Relaxed structures: AlB3N4

In AlB3N4 at 3 GPa, every Al atom was replaced by Ga or In. Each began in the structure of AlB3N4, and the atoms and the lattice relaxed at 3 GPa within its symmetry.

GaB3N4 (Imm2), at 3 GPa, relaxed in r2SCAN+D3(BJ) (VASP):
{"group": "Imm2", "cell": {"a": 2.635, "b": 12.488, "c": 4.729}, "sites": [["B", "2b", 0, 0.5, 0.0184], ["B", "4d", 0, 0.2506, 0.9822], ["Ga", "2a", 0, 0, 0.0277], ["N", "2a", 0, 0, 0.3899], ["N", "2b", 0, 0.5, 0.3031], ["N", "4d", 0, 0.2513, 0.6483]]}

GaB3N4 (Imm2), at 3 GPa, relaxed in rev-vdW-DF2 (VASP):
{"group": "Imm2", "cell": {"a": 2.647, "b": 12.41, "c": 4.748}, "sites": [["B", "2b", 0, 0.5, 0.0155], ["B", "4d", 0, 0.2506, 0.9847], ["Ga", "2a", 0, 0, 0.0253], ["N", "2a", 0, 0, 0.3877], ["N", "2b", 0, 0.5, 0.3004], ["N", "4d", 0, 0.2512, 0.6508]]}

InB3N4 (Imm2), at 3 GPa, relaxed in r2SCAN+D3(BJ) (VASP):
{"group": "Imm2", "cell": {"a": 2.672, "b": 12.416, "c": 5.083}, "sites": [["B", "2b", 0, 0.5, 0.0198], ["B", "4d", 0, 0.2509, 0.9879], ["In", "2a", 0, 0, 0.0386], ["N", "2a", 0, 0, 0.4062], ["N", "2b", 0, 0.5, 0.2799], ["N", "4d", 0, 0.2522, 0.6399]]}

InB3N4 (Imm2), at 3 GPa, relaxed in rev-vdW-DF2 (VASP):
{"group": "Imm2", "cell": {"a": 2.682, "b": 12.296, "c": 5.102}, "sites": [["B", "2b", 0, 0.5, 0.0153], ["B", "4d", 0, 0.251, 0.9915], ["In", "2a", 0, 0, 0.0351], ["N", "2a", 0, 0, 0.403], ["N", "2b", 0, 0.5, 0.2759], ["N", "4d", 0, 0.252, 0.6439]]}
